Magnetic moments of Eu2Ni3Ge2 (Pmma)

The starting structure is that of Ca2Ni3Ge2 (Pmma), with Ca replaced by Eu.

VASP relaxed the atoms and the lattice in PBE+U, with PBE PAW potentials (Ni_pv, Ge_d, Eu), a 520 eV cutoff, Gaussian smearing of 0.1 eV, U = 6 eV on Eu f and 3×7×4 k-points along the computed cell's own vectors. The spins are collinear and spin–orbit coupling is left out, so no moment has an orbital part. An atom's moment is the part within a sphere round it, so the atoms' moments needn't add up to the cell's. In a test, a search of spin orders like the one below ended with antiparallel spins for three in four known antiferromagnets, and with parallel ones for seven in eight ferromagnets.

Computing times, on virtual CPUs of a shared Intel Xeon server
Method | k-points | Work | Runs | Total CPU time
PBE+U (VASP) | 3×7×4 | 1 cell of 14 atoms, relaxed | 6 | 68 h
A total includes any relaxation, mostly from another method's geometry, and further runs for band edges, spin states, other properties or references, whose cells and meshes can differ.

The PBE+U formation energy is against the pure elements, each relaxed by the same method, and has no fitted corrections. In a test on known compounds, such values lay typically 0.05 eV per atom from measured enthalpies, and over 0.18 in one case of ten. It doesn't show whether the crystal is stable against other compounds.

Net spin moment of the 14-atom cell: PBE+U gives 28.90 μB
Formation energy: PBE+U gives −0.458 eV/atom
Volume: PBE+U gives 19.44 Å³ per atom

In PBE+U the state given has parallel spins, and no gap or one of under 0.1 eV. Its spins started with sizes of 1.5 μB on Ni and 7 μB on Eu. The crystal was first relaxed from a start with the spin of Eu opposed to those of the 3d metals, and two other patterns of signs were then tried at that geometry. The first state is the one given. The nearest other had antiparallel spins that cancel, and lay 17 meV per atom of Eu above it. An order that wasn't tried may lie lower. The relaxation kept the symmetry of the atoms and their starting spins. Any distortions of under 0.02 Å were then averaged out.

The crystal is orthorhombic (Pmma). Its 14-atom cell in JSON:
{"lattice_angstrom": [[9.1798, 0.0, 0.0], [0.0, 4.057, 0.0], [0.0, 0.0, 7.3061]], "species": ["Ni", "Ni", "Ni", "Ni", "Ni", "Ni", "Ge", "Ge", "Ge", "Ge", "Eu", "Eu", "Eu", "Eu"], "fractional": [[0.25, 0.5, 0.1731], [0.75, 0.5, 0.8269], [0.0751, 0.0, 0.1467], [0.9249, 0.0, 0.8533], [0.4249, 0.0, 0.1467], [0.5751, 0.0, 0.8533], [0.25, 0.0, 0.3798], [0.75, 0.0, 0.6202], [0.0, 0.5, 0.0], [0.5, 0.5, 0.0], [0.25, 0.0, 0.8183], [0.75, 0.0, 0.1817], [0.0, 0.5, 0.5], [0.5, 0.5, 0.5]]}

Spin moments in μB, in the same order of atoms:
PBE+U: 0.12 0.12 −0.02 −0.02 −0.02 −0.02 −0.02 −0.02 −0.02 −0.02 6.74 6.74 6.75 6.75